Relaxed structures: Mg2PN3

In Mg2PN3, one Mg atom in 12 was replaced by Ti or Co. All runs used one cell of 36 atoms, in which the atoms and the lattice relaxed.

Ti substituting for Mg in Mg2PN3 (Cmc21), 1 in 12, spin-polarized, relaxed in HSE06:
36
Lattice="-4.8712 2.8312 -4.6992 4.8742 2.8317 -4.7021 0.0011 -5.6641 -4.7014" pbc="T T T"
Mg 1.596 -0.943 -11.761
P 0.003 1.912 -11.848
Mg -1.588 -0.931 -11.749
N 0.013 3.447 -11.167
P -0.015 -1.904 -9.506
P 0.034 3.752 -9.506
Mg -3.282 -1.891 -9.415
Mg 3.277 -1.885 -9.392
Mg -1.581 0.948 -9.39
Mg 1.596 0.934 -9.389
N -1.376 -1.099 -9.182
N 1.357 -1.126 -9.158
N 0.012 2.223 -8.816
P -0.021 -3.746 -7.154
P 0.008 1.922 -7.154
Mg -1.596 -0.944 -7.059
Mg -3.266 1.888 -7.051
Mg 1.587 -0.945 -7.041
Mg 3.295 1.888 -7.046
N -3.508 -1.721 -6.811
N 3.504 -1.704 -6.807
N -1.349 1.109 -6.823
N 1.379 1.12 -6.837
N -0.011 -2.219 -6.462
N 0.001 3.452 -6.464
P -0.008 -1.94 -4.798
Mg -1.591 0.925 -4.71
Ti 1.587 0.954 -4.631
N -1.361 -1.125 -4.461
N -3.472 1.713 -4.481
N 1.363 -1.167 -4.448
N 3.568 1.746 -4.448
N -0.008 -3.469 -4.115
N -0.058 2.237 -4.106
N -1.373 1.112 -2.101
N 1.36 1.123 -2.145

Ti substituting for Mg in Mg2PN3 (Cmc21), 1 in 12, spin-polarized, relaxed in PBEsol:
36
Lattice="-4.8825 2.8411 -4.6995 4.8819 2.8355 -4.7023 0.0046 -5.6807 -4.7034" pbc="T T T"
P 0.004 1.909 -11.858
Mg 1.598 -0.951 -11.764
Mg -1.597 -0.94 -11.758
N 0.016 3.451 -11.176
P -0.011 -1.898 -9.51
P 0.032 3.753 -9.508
Mg -3.285 -1.894 -9.414
Mg 3.278 -1.901 -9.388
Mg 1.599 0.936 -9.41
Mg -1.586 0.961 -9.386
N -1.383 -1.098 -9.181
N 1.367 -1.113 -9.162
N 0.028 2.214 -8.814
P -0.014 -3.765 -7.162
Mg -1.596 -0.946 -7.062
P 0.005 1.923 -7.139
Mg 1.594 -0.943 -7.038
Mg -3.271 1.896 -7.047
Mg 3.298 1.882 -7.029
N -3.505 -1.731 -6.825
N 3.508 -1.722 -6.819
N -1.361 1.105 -6.819
N 1.381 1.121 -6.779
N -0.005 -2.221 -6.475
N -0.005 3.471 -6.473
P -0.014 -1.939 -4.805
Mg -1.594 0.926 -4.698
Ti 1.584 0.947 -4.612
N -1.375 -1.129 -4.456
N 1.362 -1.138 -4.453
N -3.484 1.728 -4.481
N 3.548 1.725 -4.462
N 0 -3.479 -4.131
N -0.034 2.236 -4.123
N -1.382 1.111 -2.109
N 1.368 1.116 -2.144

Ti substituting for Mg in Mg2PN3 (Cmc21), 1 in 12, spin-polarized, relaxed in r2SCAN:
36
Lattice="-4.8776 2.834 -4.7015 4.8816 2.8345 -4.7054 0.0016 -5.671 -4.705" pbc="T T T"
P 0.004 1.91 -11.858
Mg -1.592 -0.935 -11.756
Mg 1.599 -0.947 -11.766
N 0.017 3.452 -11.178
P -0.014 -1.902 -9.513
P 0.037 3.756 -9.513
Mg -3.285 -1.893 -9.415
Mg 3.281 -1.888 -9.395
Mg 1.6 0.936 -9.397
Mg -1.583 0.952 -9.392
N -1.379 -1.099 -9.187
N 1.362 -1.124 -9.165
N 0.017 2.22 -8.824
P -0.02 -3.755 -7.161
P 0.009 1.921 -7.157
Mg -1.598 -0.947 -7.061
Mg -3.269 1.891 -7.054
Mg 1.59 -0.949 -7.042
Mg 3.302 1.888 -7.046
N -3.51 -1.727 -6.819
N 3.508 -1.709 -6.813
N -1.351 1.107 -6.826
N 1.384 1.119 -6.832
N -0.012 -2.219 -6.471
N 0.001 3.459 -6.472
P -0.011 -1.941 -4.804
Mg -1.591 0.926 -4.708
Ti 1.59 0.955 -4.635
N 1.364 -1.163 -4.453
N -1.366 -1.126 -4.463
N -3.475 1.716 -4.483
N 3.572 1.746 -4.454
N -0.008 -3.475 -4.123
N -0.055 2.237 -4.114
N -1.377 1.11 -2.103
N 1.363 1.123 -2.14

Ti substituting for Mg in Mg2PN3 (Cmc21), 1 in 12, spin-polarized, relaxed in r2SCAN+rVV10:
36
Lattice="-4.8721 2.8308 -4.6875 4.8761 2.831 -4.6916 0.0019 -5.6642 -4.6911" pbc="T T T"
P 0.004 1.907 -11.825
Mg -1.591 -0.934 -11.718
Mg 1.597 -0.946 -11.728
N 0.017 3.449 -11.15
P -0.014 -1.898 -9.486
P 0.038 3.752 -9.486
Mg -3.281 -1.89 -9.383
Mg 3.276 -1.886 -9.364
Mg 1.599 0.934 -9.367
Mg -1.581 0.952 -9.36
N -1.379 -1.096 -9.161
N 1.362 -1.121 -9.139
N 0.018 2.216 -8.802
P -0.019 -3.752 -7.141
P 0.008 1.919 -7.137
Mg -1.597 -0.946 -7.036
Mg 1.588 -0.948 -7.019
Mg -3.264 1.889 -7.028
Mg 3.299 1.885 -7.021
N -3.505 -1.726 -6.8
N 3.503 -1.708 -6.794
N -1.351 1.104 -6.807
N 1.384 1.117 -6.812
N -0.012 -2.215 -6.457
N 0.001 3.456 -6.458
P -0.011 -1.938 -4.791
Mg -1.589 0.925 -4.689
Ti 1.589 0.953 -4.619
N -1.366 -1.124 -4.451
N -3.469 1.716 -4.471
N 1.364 -1.161 -4.441
N 3.566 1.745 -4.442
N -0.008 -3.472 -4.116
N -0.055 2.233 -4.106
N -1.377 1.108 -2.099
N 1.362 1.12 -2.133

Co substituting for Mg in Mg2PN3 (Cmc21), 1 in 12, spin-polarized, relaxed in HSE06:
36
Lattice="-4.8406 2.812 -4.7198 4.8417 2.8126 -4.7205 0 -5.6301 -4.7234" pbc="T T T"
P -0.002 1.903 -11.901
Mg -1.601 -0.95 -11.833
Mg 1.578 -0.941 -11.794
N -0.001 3.429 -11.204
P 0.015 -1.913 -9.537
Mg 3.264 -1.887 -9.459
Mg -1.589 0.922 -9.454
Mg 1.577 0.938 -9.451
P -0.007 3.713 -9.539
Mg -3.253 -1.888 -9.413
N -1.345 -1.13 -9.169
N 1.373 -1.104 -9.218
N -0.016 2.186 -8.845
P 0.022 -3.732 -7.171
P -0.017 1.906 -7.179
Mg -1.58 -0.933 -7.069
Mg 1.584 -0.938 -7.105
Mg -3.261 1.902 -7.096
Mg 3.261 1.878 -7.091
N 1.358 1.108 -6.866
N -3.482 -1.706 -6.843
N 3.48 -1.714 -6.845
N -1.369 1.111 -6.822
N 0.006 -2.195 -6.487
N -0.006 3.428 -6.481
P -0.006 -1.899 -4.823
Co 1.585 0.919 -4.816
Mg -1.569 0.943 -4.704
N -1.367 -1.107 -4.486
N 1.356 -1.092 -4.472
N -3.496 1.697 -4.456
N 3.46 1.695 -4.484
N 0.001 -3.423 -4.124
N 0.058 2.179 -4.122
N -1.355 1.111 -2.134
N 1.363 1.112 -2.048

Co substituting for Mg in Mg2PN3 (Cmc21), 1 in 12, spin-polarized, relaxed in PBEsol:
36
Lattice="-4.8465 2.8161 -4.7274 4.8457 2.8154 -4.727 0.0002 -5.6425 -4.7338" pbc="T T T"
Mg -1.614 -0.965 -11.87
P 0 1.898 -11.923
Mg 1.577 -0.95 -11.806
N 0.002 3.433 -11.229
P 0.023 -1.919 -9.552
P -0.013 3.713 -9.556
Mg 3.269 -1.898 -9.478
Mg -1.597 0.921 -9.476
Mg 1.574 0.939 -9.471
Mg -3.25 -1.897 -9.414
N -1.344 -1.137 -9.17
N 1.386 -1.1 -9.239
N -0.022 2.177 -8.862
P 0.033 -3.748 -7.184
P -0.028 1.907 -7.184
Mg -1.579 -0.933 -7.075
Mg 1.588 -0.938 -7.113
Mg -3.27 1.917 -7.118
Mg 3.257 1.872 -7.088
N -3.478 -1.716 -6.859
N 3.481 -1.731 -6.865
N 1.356 1.104 -6.865
N -1.388 1.111 -6.825
N 0.008 -2.196 -6.507
N -0.013 3.439 -6.495
Co 1.585 0.911 -4.851
P -0.011 -1.896 -4.836
Mg -1.563 0.947 -4.699
N -1.38 -1.107 -4.49
N 1.355 -1.064 -4.489
N -3.508 1.702 -4.451
N 3.435 1.683 -4.506
N 0.009 -3.428 -4.139
N 0.095 2.167 -4.138
N -1.358 1.108 -2.148
N 1.371 1.111 -2.021

Co substituting for Mg in Mg2PN3 (Cmc21), 1 in 12, spin-polarized, relaxed in r2SCAN:
36
Lattice="-4.8454 2.8141 -4.7225 4.8459 2.8143 -4.723 0.0001 -5.6358 -4.7272" pbc="T T T"
P -0.001 1.9 -11.91
Mg -1.607 -0.957 -11.845
Mg 1.579 -0.945 -11.795
N 0.001 3.433 -11.215
P 0.017 -1.914 -9.544
Mg 3.266 -1.89 -9.463
Mg -1.593 0.923 -9.46
Mg 1.577 0.94 -9.454
P -0.007 3.716 -9.547
Mg -3.253 -1.89 -9.411
N -1.345 -1.131 -9.17
N 1.378 -1.102 -9.227
N -0.019 2.183 -8.854
P 0.025 -3.74 -7.177
P -0.021 1.906 -7.183
Mg -1.581 -0.934 -7.068
Mg 1.587 -0.94 -7.105
Mg -3.265 1.907 -7.102
Mg 3.262 1.876 -7.087
N 3.482 -1.721 -6.852
N 1.358 1.106 -6.872
N -3.483 -1.71 -6.849
N -1.375 1.111 -6.823
N 0.006 -2.195 -6.496
N -0.009 3.433 -6.488
P -0.008 -1.898 -4.829
Co 1.587 0.916 -4.831
Mg -1.567 0.945 -4.699
N -1.371 -1.106 -4.488
N 1.357 -1.086 -4.478
N -3.501 1.699 -4.454
N 3.456 1.694 -4.492
N 0.003 -3.427 -4.131
N 0.069 2.176 -4.129
N -1.357 1.11 -2.139
N 1.366 1.111 -2.039

Co substituting for Mg in Mg2PN3 (Cmc21), 1 in 12, spin-polarized, relaxed in r2SCAN+rVV10:
36
Lattice="-4.8397 2.8106 -4.7088 4.8404 2.8111 -4.7092 -0.0001 -5.629 -4.7133" pbc="T T T"
P -0.001 1.897 -11.876
Mg -1.606 -0.956 -11.807
Mg 1.577 -0.943 -11.756
N 0 3.43 -11.187
P 0.018 -1.911 -9.517
P -0.008 3.712 -9.52
Mg -3.249 -1.888 -9.378
Mg 3.263 -1.887 -9.432
Mg -1.592 0.921 -9.429
Mg 1.575 0.94 -9.422
N 1.378 -1.099 -9.202
N -1.345 -1.13 -9.143
N -0.021 2.179 -8.833
P 0.026 -3.737 -7.157
P -0.022 1.903 -7.164
Mg 1.585 -0.939 -7.082
Mg -3.261 1.905 -7.077
Mg 3.257 1.874 -7.063
Mg -1.58 -0.933 -7.043
N 1.358 1.103 -6.854
N -3.478 -1.708 -6.829
N 3.477 -1.72 -6.833
N -1.375 1.109 -6.803
N 0.007 -2.191 -6.481
N -0.009 3.431 -6.474
P -0.008 -1.895 -4.816
Co 1.586 0.914 -4.815
Mg -1.566 0.945 -4.68
N -1.371 -1.103 -4.476
N 1.357 -1.083 -4.465
N 3.45 1.693 -4.481
N -3.496 1.698 -4.442
N 0.003 -3.424 -4.124
N 0.071 2.171 -4.121
N -1.356 1.108 -2.135
N 1.366 1.109 -2.032
